Th3Sc (Pm-3m)

Th3Sc was derived from Th (Fm-3m) by replacing 25% of the Th by Sc in an ordered pattern.

Structure relaxed by r2SCAN in our DFT code. Relaxed separately: PBEsol (our DFT code), the machine-learned potential PET-MAD-S 1.6 and LDA (VASP).

Computing times, on virtual CPUs of a shared Intel Xeon (Granite Rapids) server
Method | k-points | One run
r2SCAN (our DFT code) | 7×7×7 | 39 s on 1 CPU
r2SCAN (VASP) | 7×7×7 | not given
PBEsol (our DFT code) | 7×7×7 | 15 s on 1 CPU
LDA (VASP) | 7×7×7 | not given
r2SCAN+rVV10 (VASP) | 7×7×7 | not given
PET-MAD-S 1.6 | n/a | under 1 s on 1 CPU
One run is the wall time to compute the 4-atom cell from scratch, at fixed geometry with those k-points, plus any analysis of its bands, orbitals and charges, which differs between methods.

The density of states is a broadened average over interpolated bands, and can be 20% or more from the value at the Fermi level itself.

The crystal is cubic (Pm-3m). Its primitive cell in extended XYZ format, in Å:
4
Lattice="0 0 4.9708 4.9708 0 0 0 4.9708 0" pbc="T T T"
Sc 0 0 0
Th 2.485 2.485 0
Th 0 2.485 2.485
Th 2.485 0 2.485

Property | r2SCAN | PBEsol | PET-MAD-S 1.6 | LDA
Formation energy (eV/atom) | 0.039 | 0.050 | −0.026 | 0.049
Volume per atom (Å³) | 30.71 | 29.04 | 28.64 | 28.34
Bulk modulus (GPa) | 53 | 58 | 61 | n/a
Density of states within 0.4 eV of E_F (states/eV per atom) | 1.47 | 1.53 | n/a | 1.48
Shear modulus (GPa) | 31 | 34 | 21 | n/a
Debye temperature from elasticity (K) | 186 | 192 | 154 | n/a

It has no band gap in r2SCAN, and the states at the Fermi level are mainly Th d and Th f.

At 0 K, PBEsol finds no imaginary vibration at the zone centre, though PET-MAD-S 1.6 finds a vibration that is very soft or unstable. In r2SCAN it is unstable against its elements.